Relaxed structures: Ta4Mo3

The crystal structure of Ta4Mo3 was changed from C2/m to I4mm or R3m. The composition was held, and the atoms and the lattice relaxed within each structure's symmetry.

Ta4Mo3 (I4mm), relaxed in PBEsol (VASP):
{"group": "I4mm", "cell": {"a": 3.196, "c": 22.678}, "sites": [["Mo", "2a", 0, 0, 0.1388], ["Mo", "2a", 0, 0, 0.43], ["Mo", "2a", 0, 0, 0.5723], ["Ta", "2a", 0, 0, 0.2848], ["Ta", "2a", 0, 0, 0.71], ["Ta", "2a", 0, 0, 0.8606], ["Ta", "2a", 0, 0, 0]]}

Ta4Mo3 (R3m), relaxed in PBEsol (VASP):
{"group": "R3m", "cell": {"a": 4.538, "c": 19.454}, "sites": [["Mo", "3a", 0, 0, 0.4279], ["Mo", "3a", 0, 0, 0.718], ["Mo", "3a", 0, 0, 0.8569], ["Ta", "3a", 0, 0, 0.0002], ["Ta", "3a", 0, 0, 0.1444], ["Ta", "3a", 0, 0, 0.2891], ["Ta", "3a", 0, 0, 0.5706]]}
